Relaxed structures: Ge3Si13

One point defect at a time was put into Ge3Si13: Si vacancy (site 12 of 13); Ge vacancy (next to 3 Ge and 1 Si); H interstitial. The perfect cell has 32 atoms. Its lattice was held, and the atoms relaxed.

Ge3Si13 (Cm), relaxed in PBEsol (GPAW):
{"group": "Cm", "cell": {"a": 25.404, "b": 3.882, "c": 6.711, "beta": 95.0}, "sites": [["Ge", "2a", 0.0317, 0, 0.3482], ["Ge", "2a", 0.0643, 0.5, 0.1825], ["Ge", "2a", 0.4352, 0.5, 0.3125], ["Si", "2a", 0.0307, 0.5, 0.8388], ["Si", "2a", 0.0632, 0, 0.6933], ["Si", "2a", 0.1565, 0, 0.7207], ["Si", "2a", 0.1591, 0.5, 0.2182], ["Si", "2a", 0.187, 0.5, 0.5638], ["Si", "2a", 0.1894, 0, 0.0622], ["Si", "2a", 0.2801, 0.5, 0.5944], ["Si", "2a", 0.2825, 0, 0.0932], ["Si", "2a", 0.3109, 0, 0.4389], ["Si", "2a", 0.3127, 0.5, 0.9357], ["Si", "2a", 0.4038, 0, 0.4734], ["Si", "2a", 0.4058, 0.5, 0.9628], ["Si", "2a", 0.4373, 0, 0.8115]]}

A neutral Si vacancy (site 12 of 13) in Ge3Si13 (Cm), 32-atom cell, relaxed in PBEsol (GPAW):
31
Lattice="-0.5878 3.8817 6.6848 0.5878 3.8817 -6.6848 -12.7022 -1.9409 -0.0058" pbc="T T T"
Ge -1.237 3.893 -4.571
Ge -11.496 1.888 -4.367
Si -4.483 1.944 -3.745
Si -2.134 1.944 -3.505
Si -7.71 3.887 -2.915
Si -5.344 3.888 -2.697
Si -10.967 1.949 -2.019
Si -8.59 1.935 -1.874
Si -1.492 1.949 -1.237
Si -1.213 5.836 -1.173
Si -11.843 -0.007 -1.05
Si -4.705 -0.022 -0.448
Si -4.677 3.906 -0.424
Si -2.312 -0.027 -0.238
Si -2.297 3.925 -0.233
Si -7.905 1.944 0.407
Si -7.955 5.818 0.395
Si -5.508 1.943 0.642
Si -5.591 5.821 0.625
Ge -11.364 3.875 0.837
Ge -11.2 0.01 1.255
Si -8.908 3.875 1.369
Si -8.792 0.005 1.451
Ge -1.825 3.877 2.116
Ge -12.094 1.998 2.331
Si -5.006 1.943 2.978
Si -2.62 1.945 3.27
Si -8.356 3.869 3.706
Si -5.966 3.879 3.954
Si -11.596 1.891 4.682
Si -9.218 1.937 4.806

A neutral Ge vacancy (next to 3 Ge and 1 Si) in Ge3Si13 (Cm), 32-atom cell, relaxed in PBEsol (GPAW):
31
Lattice="-0.5878 3.8817 6.6848 0.5878 3.8817 -6.6848 -12.7022 -1.9409 -0.0058" pbc="T T T"
Ge -0.815 3.889 -4.607
Si -4.408 1.973 -3.779
Si -2.029 2.018 -3.579
Si -7.715 3.876 -2.93
Si -5.348 3.878 -2.729
Si -10.953 1.936 -1.979
Si -8.582 1.934 -1.869
Si -1.511 1.939 -1.293
Si -1.507 5.829 -1.286
Si -11.869 -0.027 -1.087
Si -11.855 3.911 -1.088
Si -4.693 0.009 -0.396
Si -4.744 3.875 -0.437
Si -2.381 3.88 -0.257
Si -2.307 0.005 -0.201
Si -8.019 1.934 0.446
Si -7.956 5.826 0.422
Si -5.626 1.939 0.627
Si -5.591 5.826 0.616
Ge -11.369 -0.201 1.282
Ge -11.338 4.062 1.281
Si -8.915 -0.039 1.465
Si -8.88 3.915 1.475
Ge -1.848 3.885 2.086
Ge -12.117 1.938 2.273
Si -5.001 1.909 2.91
Si -2.617 1.871 3.112
Si -8.238 3.887 3.765
Si -5.833 3.885 3.968
Si -11.511 1.948 4.586
Si -9.145 1.948 4.81

A neutral H interstitial in Ge3Si13 (Cm), 32-atom cell, relaxed in PBEsol (GPAW):
33
Lattice="-0.5878 3.8817 6.6848 0.5878 3.8817 -6.6848 -12.7022 -1.9409 -0.0058" pbc="T T T"
Ge -1.323 3.908 -4.592
Ge -11.604 2.027 -4.315
Si -4.501 1.938 -3.754
Si -2.162 1.944 -3.525
Si -7.719 3.879 -2.915
Si -5.376 3.871 -2.711
Si -10.933 1.93 -2.036
Si -8.594 1.951 -1.872
Si -1.515 1.947 -1.269
Si -1.556 5.823 -1.294
Si -11.915 3.878 -1.173
Si -11.868 -0.001 -1.089
Si -4.697 0.001 -0.434
Si -4.749 3.878 -0.434
Si -2.366 0.007 -0.256
Si -2.402 3.882 -0.258
Si -7.904 1.893 0.382
Si -7.89 5.874 0.388
Si -5.576 1.926 0.607
Si -5.558 5.835 0.616
Ge -11.175 -0.006 1.191
Ge -11.744 3.876 1.186
H -10.022 3.895 1.245
Si -8.799 0 1.463
Si -8.44 3.885 1.492
Ge -1.914 3.861 2.089
Ge -12.191 1.844 2.368
Si -5.158 1.935 2.925
Si -2.843 1.943 3.157
Si -8.283 3.887 3.828
Si -5.943 3.886 3.986
Si -11.518 1.947 4.649
Si -9.169 1.933 4.815
